Relaxed structures: MoOS

Sheets with different numbers of (001) layers were taken from layered MoOS, stacked as in the bulk. Indices refer to the conventional cell of the ordered crystal (P4/nmm). Each sheet stands free in vacuum, and its atoms and in-plane lattice relaxed.

A sheet of MoOS (P4/nmm), 1 layer, relaxed in PBE+D3(BJ) (VASP):
6
Lattice="3.2183 0 0 0 3.2183 0 0 0 18.0642" pbc="T T F"
S 1.609 0 6.484
Mo 0 1.609 7.707
O 0 0 9.032
O 1.609 1.609 9.032
Mo 1.609 0 10.358
S 0 1.609 11.58

A sheet of MoOS (P4/nmm), 2 layers, relaxed in PBE+D3(BJ) (VASP):
12
Lattice="3.2174 0 0 0 3.2174 0 0 0 26.0915" pbc="T T F"
S 1.609 0 6.577
Mo 0 1.609 7.8
O 0 0 9.126
O 1.609 1.609 9.126
Mo 1.609 0 10.452
S 0 1.609 11.667
S 1.609 0 14.424
Mo 0 1.609 15.64
O 0 0 16.966
O 1.609 1.609 16.966
Mo 1.609 0 18.291
S 0 1.609 19.514
